Relaxed structures: BaAg2SnSe3Te

In BaAg2SnSe3Te, one Ag atom in 8 (site 1 of 2) was replaced by Zn, Cd or Hg. All runs used one cell of 32 atoms, in which the atoms and the lattice relaxed.

Zn substituting for Ag (site 1 of 2) in BaAg2SnSe3Te (P1), 1 in 8, relaxed in PBEsol:
32
Lattice="-7.9823 6.492 -0.2345 0.6365 -0.6091 10.6947 1.6213 9.3478 5.1737" pbc="T T T"
Te -1.792 1.518 0.256
Zn -7.731 6.496 0.443
Se -6.327 8.85 2.191
Ba -4.696 5.847 2.389
Sn -0.9 2.667 2.687
Se -1.466 5.169 2.707
Se -3.054 7.856 4.588
Ag -3.962 11.752 5.044
Ag -2.021 5.301 5.23
Te -6.902 11.021 5.25
Te -5.654 4.673 5.546
Ag -5.032 9.115 5.501
Se -3.13 11.891 7.495
Ba -0.557 2.414 7.748
Ba -1.878 8.794 7.706
Sn -5.741 12.022 7.655
Se -2.042 5.453 7.766
Sn -4.601 5.705 7.889
Se 1.564 8.089 7.991
Se -5.2 8.19 8.043
Se -0.234 10.774 9.916
Se -5.557 4.472 9.975
Se 1.1 4.459 10.023
Ag -6.274 8.415 10.385
Ag 0.891 8.352 10.514
Ag -0.712 5.922 10.943
Te -2.724 7.648 10.937
Ag -2.057 12.23 10.872
Ba -5.56 11.694 12.777
Se 0.934 8.384 13.077
Sn -1.61 8.623 13.262
Se -2.215 11.112 13.387

Cd substituting for Ag (site 1 of 2) in BaAg2SnSe3Te (P1), 1 in 8, relaxed in PBEsol:
32
Lattice="-7.8784 6.514 -0.0137 0.4908 -0.4223 10.6007 1.6113 9.576 5.2828" pbc="T T T"
Te -2.111 1.856 0.422
Ba -4.746 6.02 2.55
Se -6.123 9.11 2.64
Sn -0.826 2.713 2.776
Se -1.504 5.211 2.86
Se -3.015 7.978 4.809
Se -1.861 1.557 4.853
Ag -3.806 3.15 5.087
Ag -3.752 11.842 5.208
Ag -1.935 5.443 5.399
Ag -5.005 9.294 5.644
Te -6.797 11.286 5.632
Te -5.729 4.873 5.708
Ba -0.681 2.6 7.802
Ba -1.991 9.134 7.845
Se -3.287 12.236 7.754
Se -2.009 5.709 7.943
Sn -4.552 5.811 8.012
Sn -5.855 12.434 8.009
Se 1.368 8.423 8.061
Se -5.289 8.266 8.182
Se 1.146 4.524 10.032
Se -5.455 4.57 10.096
Cd 0.442 -0.333 10.576
Ag 0.422 8.462 10.552
Ag -5.6 8.569 10.712
Ag -0.787 5.854 10.937
Te -2.556 7.851 11.028
Ba -5.637 12.083 13.031
Se 0.886 8.749 13.187
Sn -1.665 8.949 13.428
Se -2.351 11.399 13.38

Cd substituting for Ag (site 1 of 2) in BaAg2SnSe3Te (P1), 1 in 8, relaxed in r2SCAN:
32
Lattice="-8.086 6.5714 0.0425 0.4814 -0.3612 10.7483 1.6861 9.7454 5.4134" pbc="T T T"
Te -2.07 1.81 0.496
Ba -4.898 6.073 2.677
Se -6.396 9.182 2.666
Sn -0.884 2.799 2.857
Se -1.564 5.284 2.881
Se -1.87 1.565 4.918
Se -3.108 8.2 4.929
Ag -2.018 5.529 5.439
Ag -3.439 12.118 5.443
Ag -5.117 9.675 5.466
Cd 1.594 9.673 5.467
Te -5.836 4.879 5.888
Te -7.068 11.475 5.894
Ba -0.756 2.659 7.975
Se -2.204 5.791 8.024
Se -3.44 12.398 8.034
Ba -2.057 9.256 8.069
Sn -4.739 5.974 8.173
Se 1.404 8.492 8.162
Sn -5.996 12.576 8.202
Se -5.459 8.415 8.3
Se -5.6 4.701 10.248
Se 1.157 4.759 10.212
Ag -5.847 8.686 10.844
Ag 0.931 8.743 10.823
Ag -2.171 12.853 10.812
Ag -0.766 6.268 10.894
Te -2.745 8.019 11.313
Ba -5.803 12.257 13.373
Se 0.837 8.909 13.516
Sn -1.722 9.108 13.644
Se -2.421 11.562 13.649

Hg substituting for Ag (site 1 of 2) in BaAg2SnSe3Te (P1), 1 in 8, relaxed in PBEsol:
32
Lattice="-7.9097 6.467 0.052 0.4353 -0.3833 10.5932 1.6156 9.557 5.3046" pbc="T T T"
Te -2.218 1.86 0.422
Ba -4.85 5.987 2.595
Se -6.247 9.074 2.72
Sn -0.915 2.747 2.757
Se -1.579 5.234 2.85
Se -1.866 1.52 4.823
Se -3.051 7.963 4.82
Ag -3.564 11.839 5.316
Ag -1.951 5.414 5.404
Ag -5.031 9.343 5.572
Te -5.745 4.797 5.778
Te -6.896 11.256 5.765
Ba -0.717 2.559 7.826
Ba -2 9.052 7.879
Se -3.359 12.169 7.868
Se -2.071 5.651 7.951
Sn -4.618 5.794 8.088
Se 1.319 8.365 8.114
Sn -5.92 12.352 8.128
Se -5.319 8.268 8.159
Se -5.547 4.51 10.138
Se 1.065 4.53 10.077
Ag 0.715 8.453 10.614
Ag -2.17 12.637 10.571
Hg -7.374 6.398 10.662
Ag -5.571 8.631 10.746
Ag -0.867 5.953 10.863
Te -2.747 7.843 11.053
Se 0.786 8.724 13.168
Ba -5.761 12.071 13.16
Sn -1.758 8.922 13.4
Se -2.441 11.381 13.417

Hg substituting for Ag (site 1 of 2) in BaAg2SnSe3Te (P1), 1 in 8, relaxed in r2SCAN:
32
Lattice="-8.1045 6.5887 0.0636 0.4593 -0.3567 10.7666 1.662 9.7534 5.4243" pbc="T T T"
Te -2.211 1.897 0.513
Ba -5.029 6.087 2.679
Se -6.521 9.258 2.727
Sn -0.965 2.858 2.81
Se -1.634 5.314 2.901
Se -1.852 1.608 4.859
Se -3.152 8.203 4.897
Ag -2.038 5.541 5.464
Ag -5.131 9.688 5.526
Ag -3.449 12.154 5.475
Te -5.805 4.867 5.943
Te -7.092 11.474 5.976
Ba -0.749 2.605 8.008
Se -2.187 5.767 8.05
Ba -2.066 9.228 8.059
Se -3.551 12.39 8.083
Sn -4.719 5.932 8.233
Se -5.428 8.388 8.273
Se 1.329 8.45 8.3
Sn -6.09 12.58 8.303
Se -5.582 4.622 10.267
Se 1.111 4.71 10.27
Ag -2.179 12.875 10.798
Ag -0.874 6.196 10.889
Hg -7.466 6.553 10.892
Ag 0.885 8.681 10.854
Ag -5.702 8.819 10.877
Te -2.829 7.999 11.318
Se 0.754 8.909 13.44
Ba -5.892 12.338 13.475
Sn -1.786 9.097 13.628
Se -2.478 11.539 13.679
